Computed properties of CsRbSn2Bi2 (Cm)

CsRbSn2Bi2 was derived from CsSnBi (P63mc) by replacing 50% of the Cs by Rb in an ordered pattern.

Structure relaxed by r2SCAN in the program VASP. Relaxed separately: PBEsol (VASP) and the machine-learned potential PET-OMat-S+D3(BJ).

Computing times, on virtual CPUs of a shared AMD EPYC server
Method | k-points | One run
r2SCAN (VASP) | 6×6×6 | 4.1 min on 16 CPUs
PBEsol (VASP) | 6×6×6 | 4.2 min on 12 CPUs
revTPSS (VASP) | 6×6×6 | 22 min on 2 CPUs
SCAN+rVV10 (VASP) | 6×6×6 | 13 min on 6 CPUs
HSE06 (VASP) | 3×3×3 | 16 min on 16 CPUs
PET-OMat-S+D3(BJ) | n/a | under 1 s on 1 CPU
One run is the wall time to compute the 12-atom cell from scratch, at fixed geometry with those k-points, plus any analysis of its bands, orbitals and charges, which differs between methods.

The crystal is monoclinic (Cm). Its primitive cell in fractional coordinates:
a, b, c = 4.601, 7.935, 14.77 Å; α, β, γ = 105.73°, 98.96°, 90°
Sn 0.9007 0.9025 0.8013
Sn 0.3977 0.3939 0.7954
Sn 0.6514 0.6558 0.3028
Sn 0.147 0.1459 0.294
Rb 0.998 0.3312 0.9959
Rb 0.2491 0.9173 0.4982
Cs 0.5017 0.8344 0.0033
Cs 0.7505 0.4159 0.501
Bi 0.8466 0.1736 0.6932
Bi 0.3493 0.6868 0.6985
Bi 0.0982 0.7572 0.1964
Bi 0.5977 0.2732 0.1955

Method | Formation energy (eV/atom) | Volume per atom (Å³) | Bulk modulus (GPa)
r2SCAN | −0.360 | 42.69 | n/a
PBEsol | −0.284 | 41.07 | n/a
PET-OMat-S+D3(BJ) | −0.266 | 41.80 | 21

At 0 K, PET-OMat-S+D3(BJ) finds no imaginary vibration in a supercell of 48 atoms.